Relaxed structures from a DFT study of interstitial Mo in BP (F-43m)

They can include metastable forms and reference structures, such as a clean host or a free molecule. Learned potentials proposed many of the starting structures, and made any amorphous part.

A periodic cell (B27MoP27, charge +4, net moment 2 μB), relaxed in r2SCAN with forces of up to 0.19 eV/Å left:
55
Lattice="-6.8043 0 6.8043 0 6.8043 6.8043 -6.8043 6.8043 0" pbc="T T T"
B -2.245 2.246 0.019
B -4.559 4.554 0.019
B -6.804 6.802 0.017
B -2.242 0.026 2.247
B -0.03 2.244 2.244
B -6.774 4.556 2.244
B -4.562 6.774 2.247
B -4.534 2.268 2.273
B -2.27 4.532 2.273
P -3.402 3.4 3.401
P -5.662 5.658 3.408
P -7.946 7.947 3.408
B -2.275 2.275 4.536
B -4.529 4.526 4.536
B -6.804 6.803 4.502
B -4.566 0.024 4.573
B -6.78 2.237 4.572
B -8.966 4.631 4.563
B -0.024 4.563 4.572
B -2.238 6.776 4.573
B -4.642 8.973 4.561
P -5.664 3.404 5.664
P -7.896 5.713 5.73
P -3.405 5.657 5.666
P -10.204 7.948 5.666
P -5.712 7.893 5.729
P -7.944 10.201 5.664
B -4.566 2.242 6.783
B -6.796 4.511 6.807
B -2.238 4.559 6.783
B -9.098 6.812 6.808
B -4.511 6.793 6.808
B -6.812 9.094 6.807
P -10.206 10.205 7.76
P -7.945 3.41 7.945
P -10.2 5.661 7.946
P -5.702 5.703 7.914
P -12.478 7.935 7.941
P -7.906 7.902 7.914
P -3.409 7.944 7.947
P -5.663 10.195 7.944
P -7.934 12.474 7.941
B -4.586 4.568 8.969
B -9.024 9.035 8.97
B -6.804 6.803 9.101
P -7.945 5.66 10.209
P -10.227 7.763 10.23
P -5.663 7.945 10.209
P -12.647 10.188 10.223
Mo -10.206 10.205 10.221
P -7.766 10.222 10.223
P -10.184 12.646 10.231
P -7.93 7.928 12.487
P -12.482 12.481 12.487
P -10.206 10.205 12.64

A periodic cell (B27MoP27, charge +2), relaxed in r2SCAN with forces of up to 0.14 eV/Å left:
55
Lattice="-6.8043 0 6.8043 0 6.8043 6.8043 -6.8043 6.8043 0" pbc="T T T"
B -0.069 2.223 2.229
B -4.604 6.754 2.225
B -2.268 0.01 2.26
B -2.291 4.533 2.272
B -6.813 4.558 2.26
P -3.423 3.403 3.401
P -5.698 5.669 3.41
P -7.961 7.933 3.409
B -2.293 2.272 4.539
B -4.555 4.532 4.54
B -6.803 6.828 4.541
B -4.689 8.942 4.48
B -4.568 0.012 4.561
B -6.813 2.258 4.563
B -0.048 4.549 4.556
B -2.277 6.778 4.556
B -8.95 4.673 4.659
P -5.691 3.405 5.668
P -3.424 5.666 5.667
P -10.224 7.939 5.667
P -5.693 7.94 5.738
P -7.963 10.205 5.668
P -7.875 5.756 5.765
B -4.597 2.229 6.767
B -6.804 4.529 6.831
B -2.274 4.551 6.783
B -9.099 6.828 6.831
B -4.53 6.797 6.825
B -0.033 6.792 6.796
B -6.833 9.101 6.826
B -2.274 9.058 6.817
B -4.572 11.353 6.816
P -10.248 10.191 7.75
P -7.962 3.404 7.935
P -10.225 5.666 7.934
P -5.696 5.697 7.942
P -12.516 7.919 7.914
P -7.936 7.936 7.944
P -5.684 10.209 7.949
P -7.963 12.469 7.934
P -3.421 7.946 7.95
B -4.676 4.44 8.943
B -9.194 8.95 8.948
B -6.823 6.808 9.105
B -4.554 9.076 9.082
P -7.964 5.665 10.208
P -10.279 7.753 10.194
P -5.685 7.947 10.21
P -12.677 10.161 10.195
Mo -10.208 10.226 10.21
P -7.815 10.328 10.319
P -10.109 12.615 10.314
P -7.966 7.935 12.465
P -12.498 12.467 12.465
P -10.134 10.297 12.602

A periodic cell (B27MoP27), relaxed in r2SCAN with forces of up to 0.14 eV/Å left:
55
Lattice="-6.8043 0 6.8043 0 6.8043 6.8043 -6.8043 6.8043 0" pbc="T T T"
B -0.016 0.011 0.005
B -2.274 2.261 0.031
B -4.571 4.546 0.029
B -0.048 2.25 2.239
B -4.564 6.778 2.234
B -4.549 2.279 2.296
B -2.285 4.54 2.277
B -6.792 4.584 2.282
B -9.061 6.83 2.285
P -3.412 3.413 3.414
P -5.672 5.698 3.411
P -7.94 7.948 3.413
B -4.737 8.896 4.519
B -4.567 0.036 4.578
B -6.79 2.264 4.575
B -2.276 2.282 4.554
B -0.025 4.543 4.561
B -4.541 4.552 4.553
B -6.783 6.845 4.558
B -2.286 6.8 4.562
B -9.033 4.646 4.682
P -5.671 3.415 5.683
P -7.884 5.729 5.691
P -3.411 5.687 5.686
P -10.214 7.952 5.681
P -7.945 10.22 5.686
P -5.709 7.939 5.769
B -4.548 2.269 6.807
B -6.811 4.536 6.82
B -2.253 4.579 6.791
B -9.09 6.806 6.813
B -4.539 6.802 6.854
B -6.838 9.09 6.858
P -10.19 10.231 7.809
P -7.958 3.403 7.933
P -10.226 5.666 7.928
P -5.701 5.677 7.949
P -12.486 7.945 7.93
P -7.954 7.918 7.946
P -7.945 12.494 7.945
P -3.411 7.945 7.961
P -5.69 10.22 7.961
B -4.545 4.629 9.019
B -8.939 9.142 8.978
B -6.821 6.805 9.11
P -7.96 5.673 10.218
P -5.684 7.946 10.227
P -12.635 10.127 10.229
Mo -10.233 10.172 10.225
P -7.803 10.209 10.196
P -10.215 12.617 10.23
P -10.339 7.794 10.264
P -7.961 7.951 12.474
P -12.487 12.475 12.478
P -10.129 10.306 12.614

A periodic cell (B27MoP27, charge -2, net moment 2 μB), relaxed in r2SCAN with forces of up to 0.19 eV/Å left:
55
Lattice="-6.8043 0 6.8043 0 6.8043 6.8043 -6.8043 6.8043 0" pbc="T T T"
B -2.262 2.26 0.023
B -4.542 4.542 0.023
B -6.804 6.803 0.007
B -2.258 0.016 2.263
B -4.536 2.265 2.275
B -0.013 2.257 2.266
B -6.791 4.543 2.265
B -2.267 4.536 2.276
B -4.547 6.785 2.264
P -3.402 3.4 3.401
P -5.677 5.673 3.402
P -7.932 7.931 3.402
B -4.538 4.536 4.543
B -6.804 6.802 4.546
B -2.261 6.789 4.55
B -9.071 9.068 4.543
B -4.543 0.012 4.55
B -6.794 2.261 4.55
B -0.01 4.541 4.551
B -8.994 4.624 4.66
B -4.615 8.988 4.664
P -5.674 3.4 5.673
P -7.916 5.687 5.685
P -3.404 5.673 5.671
P -10.204 7.931 5.671
P -5.691 7.918 5.683
P -7.934 10.204 5.672
B -4.544 2.256 6.794
B -6.805 4.54 6.816
B -2.26 4.543 6.795
B -9.063 6.801 6.813
B -4.545 6.804 6.812
B -6.802 9.065 6.814
P -10.206 10.202 7.824
P -7.933 3.402 7.93
P -10.204 5.673 7.929
P -5.685 5.679 7.915
P -12.47 7.939 7.937
P -7.921 7.926 7.914
P -3.404 7.933 7.928
P -5.675 10.203 7.929
P -7.943 12.469 7.936
B -4.613 4.623 9
B -9.003 8.974 8.995
B -6.803 6.803 9.07
P -7.934 5.67 10.207
P -10.21 7.826 10.19
P -5.673 7.935 10.206
P -12.58 10.201 10.195
Mo -10.205 10.205 10.204
P -7.834 10.21 10.196
P -10.2 12.584 10.194
P -7.945 7.943 12.467
P -12.467 12.466 12.468
P -10.208 10.204 12.59

A periodic cell (B27MoP27, charge -4), relaxed in r2SCAN with forces of up to 0.14 eV/Å left:
55
Lattice="-6.8043 0 6.8043 0 6.8043 6.8043 -6.8043 6.8043 0" pbc="T T T"
B -2.267 2.267 0.026
B -4.533 4.529 0.023
B -6.804 6.802 0.014
B -2.276 0.008 2.274
B -0.007 2.277 2.274
B -6.799 4.525 2.276
B -2.264 4.54 2.276
B -4.528 6.794 2.276
P -3.402 3.401 3.394
P -5.678 5.676 3.403
P -7.931 7.931 3.403
B -4.546 0.014 4.544
B -6.799 2.266 4.545
B -4.536 4.541 4.543
B -2.256 6.785 4.544
B -9.073 9.064 4.544
B -6.808 11.338 4.545
B -6.805 6.804 4.55
B -9.044 4.628 4.72
B -4.532 8.951 4.731
P -5.674 3.405 5.675
P -7.936 5.671 5.659
P -3.407 5.675 5.669
P -10.202 7.93 5.669
P -5.675 7.938 5.659
P -7.935 10.202 5.675
B -2.274 4.535 6.801
B -6.807 4.557 6.809
B -9.049 6.797 6.801
B -4.561 6.811 6.799
B -6.805 9.049 6.81
B -11.337 9.069 6.8
P -10.208 10.204 7.849
P -7.925 3.413 7.922
P -10.196 5.677 7.92
P -5.684 5.679 7.896
P -12.464 7.947 7.944
P -7.927 7.93 7.903
P -3.414 7.927 7.919
P -5.683 10.193 7.923
P -7.949 12.463 7.943
B -4.65 4.678 9.023
B -6.805 6.802 9.04
B -8.965 8.934 9.029
B -4.54 9.065 9.081
P -7.929 5.672 10.202
P -10.183 7.847 10.197
P -5.68 7.932 10.2
Mo -10.216 10.206 10.199
P -7.859 10.167 10.174
P -12.558 10.254 10.159
P -10.233 12.563 10.19
P -7.945 7.948 12.465
P -12.467 12.46 12.466
P -10.201 10.2 12.579

A periodic cell (B27MoP27, charge -3, net moment 1 μB), relaxed in r2SCAN:
55
Lattice="-6.8043 0 6.8043 0 6.8043 6.8043 -6.8043 6.8043 0" pbc="T T T"
B -2.27 2.268 0.022
B -4.534 4.533 0.023
B -6.804 6.802 0.013
B -2.275 0.01 2.269
B -0.013 2.272 2.271
B -6.791 4.529 2.271
B -2.265 4.537 2.271
B -4.53 6.79 2.269
P -3.402 3.4 3.396
P -5.676 5.677 3.399
P -7.932 7.928 3.398
B -4.546 0.013 4.549
B -6.789 2.256 4.55
B -4.538 4.537 4.543
B -6.804 6.802 4.55
B -2.258 6.788 4.548
B -9.069 9.068 4.543
B -0.016 4.544 4.55
B -9.014 4.599 4.706
B -4.596 9.008 4.707
P -5.669 3.401 5.673
P -7.932 5.675 5.665
P -3.402 5.668 5.672
P -10.206 7.938 5.671
P -5.676 7.929 5.664
P -7.939 10.204 5.674
B -4.535 2.267 6.802
B -6.806 4.549 6.802
B -2.269 4.534 6.802
B -9.057 6.802 6.8
B -4.551 6.803 6.801
B -6.802 9.055 6.802
P -7.93 3.409 7.919
P -10.196 5.676 7.919
P -5.683 5.678 7.9
P -12.467 7.945 7.944
P -7.925 7.926 7.9
P -3.412 7.929 7.919
P -10.206 10.203 7.851
P -5.678 10.195 7.918
P -7.945 12.464 7.944
B -4.653 4.665 9.043
B -6.804 6.802 9.045
B -8.957 8.94 9.041
B -4.539 9.068 9.075
P -7.936 5.672 10.201
P -10.172 7.835 10.181
P -5.672 7.933 10.201
P -12.577 10.234 10.189
Mo -10.206 10.204 10.2
P -7.836 10.176 10.189
P -10.24 12.573 10.182
P -7.946 7.945 12.47
P -12.467 12.464 12.47
P -10.207 10.205 12.577

A periodic cell (B27MoP27, charge -1, net moment 1 μB), relaxed in r2SCAN with forces of up to 0.20 eV/Å left:
55
Lattice="-6.8043 0 6.8043 0 6.8043 6.8043 -6.8043 6.8043 0" pbc="T T T"
B -2.279 2.273 0.025
B -4.555 4.542 0.02
B -0.05 2.255 2.24
B -4.57 6.77 2.237
B -4.549 2.277 2.296
B -2.287 4.539 2.277
B -6.788 4.579 2.288
B -9.055 6.838 2.287
P -3.414 3.41 3.419
P -5.676 5.695 3.414
P -7.934 7.951 3.416
B -4.791 8.844 4.5
B -4.554 0.028 4.568
B -6.798 2.274 4.566
B -0.026 4.53 4.554
B -4.544 4.553 4.557
B -6.793 6.835 4.569
B -2.301 6.799 4.557
B -9.078 9.084 4.557
B -8.995 4.654 4.661
P -5.679 3.415 5.688
P -7.9 5.726 5.691
P -3.412 5.685 5.691
P -10.214 7.948 5.687
P -7.945 10.218 5.69
P -5.712 7.927 5.773
B -4.546 2.277 6.812
B -6.814 4.546 6.832
B -2.256 4.575 6.796
B -9.08 6.813 6.829
B -0.015 6.814 6.798
B -4.551 6.799 6.856
B -6.834 9.077 6.857
P -10.191 10.232 7.823
P -7.958 3.402 7.934
P -10.227 5.669 7.93
P -12.489 7.944 7.929
P -7.941 12.494 7.947
P -5.69 5.672 7.962
P -7.954 7.937 7.959
P -3.41 7.946 7.956
P -5.685 10.219 7.955
B -4.479 4.695 9.012
B -8.902 9.193 8.96
B -6.824 6.806 9.108
P -7.963 5.672 10.219
P -5.684 7.947 10.23
P -12.633 10.094 10.245
Mo -10.271 10.131 10.233
P -7.823 10.233 10.209
P -10.205 12.606 10.213
P -10.373 7.79 10.273
P -7.968 7.954 12.465
P -12.482 12.467 12.467
P -10.102 10.328 12.591

A periodic cell (B27MoP27, charge +1, net moment 1 μB), relaxed in r2SCAN with forces of up to 0.15 eV/Å left:
55
Lattice="-6.8043 0 6.8043 0 6.8043 6.8043 -6.8043 6.8043 0" pbc="T T T"
B -0.011 0.009 0.004
B -2.263 2.263 0.027
B -4.563 4.555 0.023
B -4.577 6.784 2.248
B -2.254 0.028 2.266
B -0.045 2.241 2.251
B -4.543 2.282 2.289
B -2.283 4.542 2.284
B -6.788 4.58 2.267
P -3.412 3.414 3.415
P -5.68 5.69 3.416
P -7.949 7.941 3.416
B -4.561 0.027 4.566
B -6.793 2.267 4.57
B -2.28 2.28 4.552
B -4.543 4.548 4.553
B -0.03 4.552 4.567
B -8.984 4.656 4.628
B -6.805 6.826 4.56
B -2.272 6.797 4.566
B -4.697 8.931 4.557
P -5.676 3.414 5.68
P -7.897 5.723 5.743
P -3.411 5.684 5.678
P -10.218 7.948 5.676
P -7.95 10.217 5.681
P -5.72 7.928 5.765
B -4.564 2.255 6.792
B -6.801 4.532 6.839
B -2.252 4.58 6.785
B -9.1 6.824 6.832
B -4.531 6.804 6.842
B -6.836 9.099 6.85
P -10.209 10.226 7.769
P -7.953 3.407 7.949
P -10.222 5.674 7.945
P -12.491 7.942 7.932
P -7.942 12.491 7.939
P -5.694 5.696 7.952
P -7.943 7.93 7.953
P -3.411 7.952 7.955
P -5.679 10.22 7.955
B -4.596 4.556 8.993
B -9.008 9.105 8.98
B -6.818 6.813 9.116
P -7.957 5.675 10.221
P -5.677 7.952 10.221
P -12.643 10.147 10.232
Mo -10.224 10.197 10.201
P -7.801 10.267 10.24
P -10.321 7.789 10.27
P -10.155 12.621 10.26
P -7.952 7.951 12.473
P -12.484 12.479 12.474
P -10.172 10.254 12.602

A periodic cell (B27MoP27, charge +3, net moment 1 μB), relaxed in r2SCAN with forces of up to 0.11 eV/Å left:
55
Lattice="-6.8043 0 6.8043 0 6.8043 6.8043 -6.8043 6.8043 0" pbc="T T T"
B -2.252 2.254 0.011
B -4.552 4.547 0.011
B -6.804 6.802 0.007
B -2.245 0.024 2.243
B -0.03 2.241 2.242
B -6.774 4.559 2.242
B -4.559 6.776 2.243
B -4.534 2.269 2.274
B -2.27 4.532 2.274
P -3.402 3.4 3.4
P -5.665 5.664 3.407
P -7.943 7.941 3.407
B -2.274 2.272 4.537
B -4.53 4.528 4.537
B -6.804 6.803 4.517
B -4.556 0.02 4.568
B -6.781 2.246 4.57
B -0.023 4.554 4.57
B -8.946 4.654 4.554
B -2.248 6.781 4.568
B -4.662 8.951 4.553
P -5.664 3.402 5.667
P -7.892 5.715 5.743
P -3.403 5.661 5.666
P -10.205 7.944 5.666
P -5.716 7.891 5.743
P -7.944 10.203 5.667
B -4.564 2.238 6.776
B -6.791 4.513 6.818
B -2.24 4.563 6.776
B -9.095 6.816 6.818
B -4.514 6.789 6.817
B -6.817 9.092 6.818
P -10.206 10.205 7.742
P -7.945 3.407 7.942
P -10.201 5.659 7.942
P -5.693 5.696 7.932
P -12.48 7.932 7.933
P -7.915 7.91 7.932
P -3.408 7.945 7.942
P -5.663 10.198 7.942
P -7.933 12.477 7.933
B -4.563 4.536 8.949
B -9.047 9.067 8.949
B -6.804 6.803 9.105
P -7.945 5.661 10.209
P -5.664 7.944 10.209
Mo -10.206 10.205 10.205
P -10.266 7.768 10.257
P -12.644 10.152 10.25
P -7.769 10.258 10.251
P -10.146 12.641 10.258
P -7.935 7.933 12.477
P -12.478 12.476 12.477
P -10.206 10.205 12.599

A periodic cell (B27MoP27, charge +3, net moment 3 μB), relaxed in r2SCAN with forces of up to 0.19 eV/Å left:
55
Lattice="-6.8043 0 6.8043 0 6.8043 6.8043 -6.8043 6.8043 0" pbc="T T T"
B -2.241 2.24 0.034
B -4.563 4.561 0.034
B -6.804 6.802 0.02
B -2.244 0.024 2.252
B -0.026 2.244 2.25
B -4.534 2.268 2.277
B -2.27 4.532 2.277
B -6.778 4.557 2.25
B -4.56 6.776 2.252
P -3.402 3.4 3.4
P -5.664 5.661 3.405
P -7.944 7.944 3.405
B -2.273 2.272 4.537
B -4.531 4.529 4.537
B -6.804 6.803 4.512
B -4.564 0.023 4.572
B -6.782 2.239 4.571
B -8.996 4.605 4.604
B -0.022 4.561 4.571
B -2.24 6.778 4.572
B -4.612 9 4.604
P -5.666 3.403 5.662
P -7.899 5.707 5.704
P -3.406 5.661 5.663
P -10.203 7.944 5.663
P -5.709 7.899 5.704
P -7.942 10.202 5.662
B -4.562 2.243 6.784
B -6.803 4.513 6.805
B -2.242 4.557 6.784
B -9.093 6.804 6.805
B -4.515 6.801 6.805
B -6.806 9.092 6.805
P -10.206 10.205 7.775
P -7.942 3.406 7.943
P -10.201 5.665 7.944
P -5.705 5.704 7.9
P -12.475 7.936 7.94
P -7.903 7.901 7.9
P -3.407 7.94 7.944
P -5.666 10.199 7.943
P -7.937 12.473 7.94
B -4.605 4.599 8.986
B -9.003 9.006 8.986
B -6.804 6.803 9.096
P -7.942 5.663 10.205
P -10.204 7.774 10.207
P -5.666 7.941 10.205
P -12.635 10.208 10.203
Mo -10.206 10.205 10.211
P -7.777 10.201 10.204
P -10.208 12.635 10.208
P -7.931 7.929 12.486
P -12.481 12.48 12.486
P -10.206 10.205 12.652

A periodic cell (B64MoP64, charge +2), relaxed in r2SCAN:
129
Lattice="-9.0723 0 9.0723 0 9.0723 9.0723 -9.0723 9.0723 0" pbc="T T T"
B -4.507 4.528 0.025
B -6.811 6.834 0.024
B -0.02 2.248 2.25
B -4.53 2.271 2.272
B -6.798 4.543 2.276
B -2.272 4.53 2.265
B -9.071 6.811 2.271
B -4.533 6.809 2.276
B -6.811 9.069 2.265
P -3.404 3.404 3.405
P -5.666 5.674 3.41
P -7.936 7.936 3.405
P -10.215 10.198 3.401
B -4.506 0.027 4.53
B -6.798 2.275 4.543
B -2.272 2.265 4.531
B -9.066 4.543 4.544
B -4.534 4.539 4.54
B -0.067 4.482 4.484
B -11.315 6.836 4.531
B -6.803 6.807 4.54
B -2.27 6.802 4.538
B -9.077 9.069 4.531
B -4.539 9.07 4.538
B -6.857 11.274 4.485
P -5.666 3.408 5.675
P -7.932 5.674 5.675
P -3.404 5.671 5.673
P -5.669 7.936 5.673
P -10.187 7.957 5.681
P -12.455 10.227 5.681
P -7.957 10.184 5.67
P -10.228 12.455 5.669
B -6.944 13.469 6.715
B -6.81 0.026 6.835
B -9.07 2.271 6.812
B -4.533 2.276 6.809
B -11.315 4.53 6.835
B -6.803 4.539 6.808
B -2.27 4.538 6.803
B -9.066 6.809 6.809
B -4.536 6.806 6.807
B -0.034 6.821 6.822
B -11.306 9.108 6.811
B -6.804 9.071 6.804
B -2.268 9.071 6.808
B -9.072 11.342 6.799
B -4.519 11.305 6.824
B -13.461 6.952 6.949
P -7.936 3.404 7.938
P -5.67 5.671 7.938
P -7.932 7.94 7.942
P -3.403 7.937 7.938
P -5.669 10.193 7.949
P -12.472 12.481 7.942
P -10.219 14.744 7.948
P -10.186 5.68 7.958
P -12.377 8.035 8.039
P -14.733 10.226 7.958
P -10.185 10.227 7.958
P -7.952 12.46 7.98
B -6.811 2.264 9.07
B -9.077 4.53 9.07
B -4.539 4.538 9.072
B -11.307 6.809 9.108
B -6.803 6.803 9.072
B -2.269 6.808 9.073
B -13.605 9.107 9.108
B -9.058 9.079 9.08
B -4.534 9.071 9.073
B -0.005 9.069 9.07
B -6.786 11.338 9.085
B -2.27 11.336 9.071
B -11.335 11.356 9.08
B -9.075 13.628 9.084
P -10.214 3.399 10.2
P -12.457 5.679 10.227
P -7.957 5.667 10.186
P -5.669 7.946 10.196
P -14.733 7.955 10.227
P -10.186 7.955 10.228
P -17.013 10.198 10.199
P -12.458 10.226 10.228
P -7.929 10.214 10.216
P -3.404 10.205 10.207
P -14.745 12.455 10.186
P -10.198 12.484 10.216
P -5.665 12.479 10.22
P -12.466 14.744 10.195
P -7.933 14.747 10.22
P -10.207 17.008 10.206
B -6.857 4.482 11.275
B -9.073 6.797 11.342
B -4.519 6.823 11.306
B -6.786 9.082 11.341
B -2.271 9.07 11.337
B -13.616 11.34 11.341
B -11.332 13.627 11.341
B -11.334 9.079 11.356
B -9.065 11.348 11.35
P -14.772 14.711 12.279
P -17.038 12.445 12.448
P -10.227 5.667 12.457
P -12.472 7.94 12.482
P -7.953 7.975 12.462
P -14.745 10.184 12.457
P -10.199 10.214 12.486
P -5.665 10.219 12.48
P -12.44 12.459 12.462
P -7.932 12.481 12.482
P -10.194 14.747 12.481
P -12.474 17.011 12.475
B -6.945 6.708 13.465
B -13.706 13.468 13.467
B -9.074 9.082 13.629
B -11.332 11.339 13.629
P -10.218 7.945 14.745
P -12.467 10.193 14.745
P -7.933 10.219 14.748
P -14.775 12.279 14.718
P -10.194 12.479 14.748
P -17.203 14.705 14.718
Mo -14.72 14.764 14.76
P -12.326 14.863 14.864
P -14.619 17.16 14.864
P -10.207 10.205 17.008
P -12.474 12.472 17.011
P -17.01 17.01 17.011
P -14.626 14.856 17.157

A periodic cell (B64MoP64), relaxed in r2SCAN with forces of up to 0.15 eV/Å left:
129
Lattice="-9.0723 0 9.0723 0 9.0723 9.0723 -9.0723 9.0723 0" pbc="T T T"
B -4.519 4.52 0.033
B -6.831 6.82 0.032
B -2.265 0.009 2.27
B -4.536 2.272 2.273
B -6.806 4.537 2.274
B -2.273 4.539 2.265
B -9.072 6.807 2.272
B -4.538 6.803 2.27
B -6.804 9.072 2.267
P -3.403 3.405 3.402
P -5.672 5.671 3.406
P -7.937 7.94 3.402
P -10.205 10.211 3.405
B -4.51 0.032 4.528
B -6.805 2.269 4.543
B -2.273 2.269 4.536
B -9.073 4.539 4.542
B -4.537 4.538 4.538
B -0.053 4.505 4.498
B -11.301 6.844 4.524
B -6.805 6.806 4.538
B -2.27 6.801 4.537
B -9.07 9.074 4.536
B -4.541 9.072 4.538
B -6.832 11.296 4.501
P -5.671 3.405 5.674
P -7.937 5.672 5.674
P -3.405 5.671 5.674
P -5.671 7.937 5.674
P -10.19 7.959 5.67
P -12.461 10.219 5.672
P -7.952 10.197 5.668
P -10.221 12.46 5.67
B -6.834 0.042 6.835
B -9.075 2.271 6.809
B -4.538 2.271 6.806
B -11.305 4.516 6.825
B -6.807 4.536 6.808
B -2.271 4.536 6.805
B -9.072 6.807 6.806
B -4.537 6.806 6.809
B -0.026 6.807 6.826
B -11.316 9.097 6.803
B -6.805 9.074 6.805
B -2.272 9.072 6.806
B -9.08 11.337 6.813
B -4.537 11.315 6.827
B -6.981 13.427 6.776
B -13.585 6.902 6.945
P -7.939 3.402 7.944
P -10.193 5.669 7.95
P -5.672 5.67 7.939
P -7.936 7.938 7.939
P -3.403 7.94 7.942
P -10.201 10.213 7.945
P -12.476 12.475 7.94
P -12.424 7.982 7.954
P -14.746 10.222 7.953
P -5.671 10.197 7.953
P -7.981 12.447 8.012
P -10.218 14.742 7.952
B -9.069 4.537 9.078
B -4.536 4.54 9.073
B -11.331 6.802 9.079
B -6.802 6.807 9.076
B -2.267 6.805 9.072
B -13.612 9.077 9.076
B -9.07 9.071 9.076
B -4.538 9.077 9.074
B -0.005 9.071 9.072
B -15.877 11.344 9.079
B -11.344 11.343 9.078
B -6.803 11.327 9.098
B -2.274 11.344 9.07
B -9.095 13.614 9.103
P -10.211 3.403 10.205
P -12.468 5.668 10.215
P -7.94 5.669 10.205
P -14.749 7.944 10.216
P -10.208 7.938 10.208
P -5.666 7.956 10.196
P -17.013 10.205 10.206
P -12.477 10.201 10.205
P -7.939 10.2 10.219
P -3.403 10.21 10.208
P -14.743 12.47 10.202
P -10.216 12.476 10.22
P -5.67 12.468 10.22
P -12.462 14.748 10.197
P -7.95 14.745 10.222
P -10.209 17.012 10.21
B -9.075 2.269 11.335
B -6.815 4.52 11.32
B -9.081 6.799 11.334
B -4.503 6.845 11.295
B -11.342 9.071 11.346
B -6.799 9.077 11.345
B -13.615 11.326 11.329
B -11.338 13.613 11.343
B -9.075 11.339 11.35
P -14.708 14.76 12.322
P -10.222 5.667 12.458
P -12.478 7.937 12.479
P -7.966 7.955 12.458
P -14.746 10.194 12.461
P -10.209 10.204 12.484
P -5.665 10.215 12.475
P -12.459 12.436 12.45
P -17.016 12.469 12.468
P -7.94 12.475 12.481
P -10.198 14.751 12.473
P -12.466 17.022 12.474
B -6.821 6.896 13.542
B -13.451 13.659 13.482
B -9.08 9.076 13.622
B -11.338 11.332 13.621
P -10.215 7.938 14.749
P -12.477 10.201 14.749
P -10.197 12.465 14.75
P -12.314 14.716 14.706
P -7.952 10.22 14.752
P -14.849 12.314 14.802
P -17.171 14.668 14.762
Mo -14.747 14.715 14.758
P -14.752 17.165 14.76
P -10.211 10.207 17.012
P -12.481 12.477 17.007
P -17.016 17.009 17.014
P -14.676 14.815 17.159

A periodic cell (B64MoP64, charge -1, net moment 1 μB), relaxed in r2SCAN with forces of up to 0.16 eV/Å left:
129
Lattice="-9.0723 0 9.0723 0 9.0723 9.0723 -9.0723 9.0723 0" pbc="T T T"
B -4.52 4.527 0.024
B -6.817 6.823 0.022
B -2.261 0.011 2.264
B -4.536 2.275 2.27
B -6.803 4.541 2.272
B -9.068 6.809 2.27
P -3.399 3.406 3.4
P -5.667 5.674 3.401
P -7.935 7.944 3.401
P -10.2 10.214 3.4
B -4.501 0.036 4.528
B -6.803 2.271 4.538
B -2.267 2.273 4.536
B -9.071 4.541 4.538
B -4.534 4.54 4.535
B -0.047 4.511 4.492
B -11.301 6.85 4.526
B -6.802 6.809 4.534
B -9.069 9.077 4.538
B -6.832 11.298 4.493
P -5.667 3.405 5.67
P -7.935 5.675 5.67
P -3.4 5.673 5.668
P -5.669 7.942 5.668
P -10.188 7.963 5.673
P -12.454 10.223 5.673
P -7.949 10.2 5.665
P -10.215 12.466 5.666
B -6.82 0.035 6.823
B -9.071 2.272 6.801
B -4.532 2.275 6.805
B -11.309 4.525 6.819
B -6.801 4.542 6.804
B -2.267 4.54 6.803
B -9.067 6.813 6.804
B -4.534 6.81 6.802
B -0.019 6.799 6.819
B -11.312 9.104 6.807
B -6.804 9.077 6.803
B -9.077 11.341 6.815
B -4.546 11.323 6.821
B -7.028 13.395 6.757
B -13.532 6.896 6.923
P -7.936 3.405 7.936
P -10.196 5.676 7.945
P -5.667 5.675 7.938
P -7.935 7.943 7.94
P -3.402 7.942 7.938
P -12.421 7.988 7.95
P -14.739 10.218 7.947
P -10.196 10.217 7.942
P -12.471 12.478 7.94
P -5.672 10.201 7.951
P -7.978 12.444 8.024
P -10.213 14.743 7.95
B -6.8 2.275 9.07
B -9.068 4.544 9.07
B -4.533 4.543 9.072
B -11.327 6.814 9.079
B -6.8 6.812 9.071
B -2.264 6.809 9.068
B -13.601 9.085 9.077
B -9.069 9.078 9.077
B -4.537 9.081 9.069
B -11.337 11.347 9.078
B -6.803 11.326 9.104
B -9.094 13.614 9.105
P -10.207 3.407 10.198
P -12.464 5.672 10.209
P -7.94 5.674 10.2
P -14.743 7.948 10.208
P -10.201 7.941 10.209
P -5.663 7.958 10.192
P -17.007 10.206 10.198
P -12.472 10.21 10.208
P -7.935 10.201 10.22
P -3.401 10.214 10.204
P -14.741 12.472 10.199
P -10.212 12.479 10.221
P -5.668 12.473 10.216
P -7.943 14.746 10.215
P -12.457 14.752 10.192
P -10.202 17.014 10.205
B -9.071 2.272 11.328
B -11.342 4.543 11.333
B -6.808 4.532 11.317
B -13.607 6.809 11.337
B -9.078 6.805 11.334
B -4.497 6.85 11.29
B -15.872 9.073 11.333
B -11.339 9.075 11.343
B -6.8 9.079 11.341
B -13.612 11.336 11.331
B -9.074 11.342 11.348
B -11.336 13.616 11.339
P -14.71 14.775 12.323
P -10.218 5.668 12.455
P -12.474 7.939 12.475
P -7.959 7.954 12.457
P -14.748 10.197 12.456
P -10.207 10.206 12.481
P -5.664 10.213 12.473
P -17.011 12.475 12.459
P -12.459 12.454 12.455
P -7.937 12.477 12.477
P -10.198 14.752 12.472
P -12.463 17.026 12.472
B -6.757 6.952 13.495
B -13.434 13.702 13.469
B -11.338 6.805 13.604
B -13.61 9.078 13.603
B -9.077 9.077 13.616
B -11.338 11.338 13.616
P -10.208 7.938 14.745
P -12.479 10.209 14.746
P -7.945 10.215 14.745
P -10.198 12.47 14.745
Mo -14.768 14.701 14.749
P -12.329 14.75 14.732
P -14.738 17.152 14.745
P -14.87 12.317 14.801
P -17.165 14.634 14.779
B -11.343 9.075 15.872
P -10.206 10.208 17.006
P -12.482 12.482 17.001
P -17.006 17.005 17.002
P -14.652 14.833 17.143
B -9.069 9.071 18.135
B -11.344 11.347 18.135
